Trigonal Cd4ZnSe5 from first principles

The starting structure is that of CdSe (Fm-3m), with 1/5 of the Cd replaced by Zn in one ordered arrangement.

How was it computed?
Structure relaxed by r2SCAN in the program VASP. Also run on that structure: BEEF-vdW (VASP). Relaxed separately: PBEsol (VASP) and the machine-learned potential SevenNet-l3i5.

Computing times, on virtual CPUs of a shared Intel Xeon server
Method | k-points | One run
r2SCAN (VASP) | 9×9×9 | 2.9 min on 12 CPUs
PBEsol (VASP) | 9×9×9 | 3.1 min on 2 CPUs
BEEF-vdW (VASP) | 9×9×9 | 4.8 min on 2 CPUs
SevenNet-l3i5 | n/a | under 1 s on 1 CPU
One run is the wall time to compute the 10-atom cell from scratch, at fixed geometry with those k-points, plus any analysis of its bands, orbitals and charges, which differs between methods.

A machine-learned potential finds that this structure, once disturbed, distorts and gains at least 51 meV per atom. BEEF-vdW is a GGA with nonlocal correlation for dispersion forces, fitted with surface chemistry in mind. The density of states is a broadened average over interpolated bands, and can be 20% or more from the value at the Fermi level itself.

Where are the atoms?
Trigonal, R-3m (No. 166, hexagonal axes), with a = 3.966 Å, c = 48.844 Å
Zn 3a (0, 0, 0)
Se 6c (0, 0, 0.3036), 6c (0, 0, 0.0985), 3b (0, 0, 1/2)
Cd 6c (0, 0, 0.3978), 6c (0, 0, 0.2008)

What does the calculation predict?
Method | Formation energy (eV/atom) | Volume per atom (Å³) | Density of states at E_F (states/eV per atom)
r2SCAN | −0.610 | 22.18 | 0.21
PBEsol | −0.446 | 21.55 | 0.31
SevenNet-l3i5 | −0.458 | 22.87 | n/a
BEEF-vdW | n/a | n/a | 0.31

It has no band gap in r2SCAN, and the states at the Fermi level are mainly Se p.

What has been measured?
A sample of this composition has been made, with a cell that fits P63mc (Kissinger et al., 2011).

What is known of its stability?
At 0 K, SevenNet-l3i5 finds it unstable, with imaginary vibration at the zone centre (down to 52i cm⁻¹).